Relaxed structures: YTaSe6

Sheets with different numbers of (001) layers were taken from layered YTaSe6, stacked as in the bulk. Indices refer to the conventional cell of the ordered crystal (Pm). Each sheet stands free in vacuum, and its atoms and in-plane lattice relaxed.

YTaSe6 (Pm), relaxed in PBE+D3(BJ) (VASP):
{"group": "Pm", "cell": {"a": 5.293, "b": 3.608, "c": 9.595, "beta": 95.61}, "sites": [["Se", "1a", 0.1217, 0, 0.8749], ["Se", "1a", 0.2265, 0, 0.4291], ["Se", "1a", 0.5638, 0, 0.8377], ["Se", "1b", 0.4411, 0.5, 0.1715], ["Se", "1b", 0.7452, 0.5, 0.5317], ["Se", "1b", 0.9231, 0.5, 0.1711], ["Ta", "1a", 0.7095, 0, 0.3251], ["Y", "1b", 0.2691, 0.5, 0.6589]]}

A sheet of YTaSe6 (Pm), 1 layer, relaxed in PBE+D3(BJ) (VASP):
8
Lattice="5.2696 0 0 0 3.6078 0 0 0 19.7087" pbc="T T F"
Se 2.146 1.804 6.465
Se 4.668 1.804 6.468
Ta 3.407 0 7.991
Se 0.765 0 8.976
Se 3.404 1.804 9.939
Y 0.779 1.804 11.177
Se 2.219 0 12.848
Se 5.145 0 13.29

A sheet of YTaSe6 (Pm), 2 layers, relaxed in PBE+D3(BJ) (VASP):
16
Lattice="5.2676 0 0 0 3.6174 0 0 0 29.2273" pbc="T T F"
Se 2.132 1.809 6.448
Se 4.651 1.809 6.449
Ta 3.392 0 7.972
Se 0.752 0 8.953
Se 3.389 1.809 9.917
Y 0.764 1.809 11.145
Se 2.174 0 12.821
Se 5.071 0 13.2
Se 1.221 1.809 16.034
Se 3.737 1.809 16.031
Ta 2.48 0 17.532
Se 5.106 0 18.52
Se 2.476 1.809 19.487
Y 5.119 1.809 20.723
Se 1.287 0 22.394
Se 4.209 0 22.831
